Computed properties of ZrPt3Ge4 (Pm)

This crystal was modelled from ZrNi3Ge4 (Pm; itself made from NiGe by substitution) by replacing Ni by Pt.

How was it computed?
VASP relaxed the cell in r2SCAN, with PBE PAW potentials (Ge_d, Zr_sv, Pt), a 500 eV cutoff, Gaussian smearing of 0.1 eV. A copy was also relaxed with PBEsol (Quantum ESPRESSO) and the machine-learned potential MACE-MPA-0.

Computing times, on virtual CPUs of a shared Intel Xeon server
Method | k-points | One run
r2SCAN (VASP) | 6×9×7 | not given
r2SCAN (GPAW) | 6×9×7 | 6.8 min on 8 CPUs
PBEsol (Quantum ESPRESSO) | 6×9×7 | not given
MACE-MPA-0 | n/a | under 1 s on 1 CPU
One run is the wall time to compute the 8-atom cell from scratch, at fixed geometry with those k-points, plus any analysis of its bands, orbitals and charges, which differs between methods.

An atom moved by 0.9 Å as the cell relaxed, so its bonds may not be those that it was built with. The cell's proportions changed by 36% as it relaxed. The density of states is a broadened average over interpolated bands, and can be 20% or more from the value at the Fermi level itself.

Where are the atoms?
The crystal is monoclinic (Pm). Its primitive cell in fractional coordinates:
a, b, c = 5.792, 3.824, 6.379 Å; α, β, γ = 90°, 89.76°, 90°
Pt 0.5045 0 0.7169
Pt 0.4867 0.5 0.2917
Pt 0.0006 0.5 0.1838
Ge 0.6854 0 0.1066
Ge 0.3342 0.5 0.9188
Ge 0.1976 0 0.4046
Ge 0.7822 0.5 0.5721
Zr 0.0087 0 0.8055

What does the calculation predict?
Property | Method and value
Formation energy (eV/atom) | r2SCAN gives −0.477, PBEsol gives −0.495, MACE-MPA-0 gives −0.497
Volume per atom (Å³) | r2SCAN gives 17.66, PBEsol gives 17.11, MACE-MPA-0 gives 17.75
Bulk modulus (GPa) | MACE-MPA-0 gives 126
Density of states at E_F (states/eV per atom) | r2SCAN gives 0.50, PBEsol gives 0.55

It has no band gap in r2SCAN, and the states at the Fermi level are mainly Pt d and Zr d.

What is known of its stability?
At 0 K, MACE-MPA-0 finds no imaginary vibration in a supercell of 64 atoms.